Orthorhombic Nb4W2Si3Ge from first principles

Nb4W2Si3Ge was modelled from Nb2WSi2 (P4/mbm) by replacing 25% of the Si by Ge in an ordered pattern, then rearranging the Ge and Si atoms into a pattern of space group Imma.

r2SCAN: meta-GGA DFT (our DFT code), gave the structure
HSE06: hybrid DFT (our DFT code), at the r2SCAN geometry
PBEsol: plane-wave DFT (our DFT code), relaxed for itself
PET-MAD-S 1.6: machine-learned potential, relaxed for itself

Computing times, on virtual CPUs of a shared AMD EPYC server
Method | k-points | One run
r2SCAN (our DFT code) | 6×6×6 | 80 s on 2 CPUs
r2SCAN (GPAW) | 6×6×6 | not given
PBEsol (our DFT code) | 6×6×6 | 2.3 min on 1 CPU
r2SCAN+SOC (our DFT code) | 6×6×6 | 4.8 min on 6 CPUs
HSE06 (our DFT code) | 6×6×6 | 87 s on 16 CPUs
HISS (our DFT code) | 6×6×6 | 2.7 min on 16 CPUs
PET-MAD-S 1.6 | n/a | under 1 s on 1 CPU
One run is the wall time to compute the 20-atom cell from scratch, at fixed geometry with those k-points, plus any analysis of its bands, orbitals and charges, which differs between methods.

HSE06 tends to make a metal's bands too wide and its moments too large, so a GGA is often nearer to measurement. The density of states is a broadened average over interpolated bands, and can be 20% or more from the value at the Fermi level itself. The k-mesh alone can make changes of about 3% in the density of states, so its trend here is hardly resolved.

Formation energy (eV/atom): r2SCAN gives −0.456, PBEsol gives −0.486, PET-MAD-S 1.6 gives −0.454
Volume per atom (Å³): r2SCAN gives 15.49, PBEsol gives 15.27, PET-MAD-S 1.6 gives 15.41
Bulk modulus (GPa): PET-MAD-S 1.6 gives 195
Density of states within 0.4 eV of E_F (states/eV per atom): r2SCAN gives 0.55, HSE06 gives 0.46, PBEsol gives 0.60

It has no band gap in r2SCAN, and the states at the Fermi level are mainly Nb d and W d. It has none in HSE06 or HISS either.

At 0 K, PET-MAD-S 1.6 finds no imaginary vibration at the zone centre. In r2SCAN another ordering, of space group Immm, lies 3 meV/atom lower.

The crystal is orthorhombic, Imma (No. 74), with a = 7.090 Å, b = 9.357 Å, c = 9.342 Å. Its sites are Ge 4e (0, 3/4, 0.118); Si 4e (0, 1/4, 0.617), 8h (0, 0.120, 0.248); Nb 8i (0.254, 1/4, 0.083), 8g (1/4, 0.078, 3/4); W 4b (0, 0, 1/2), 4a (0, 0, 0).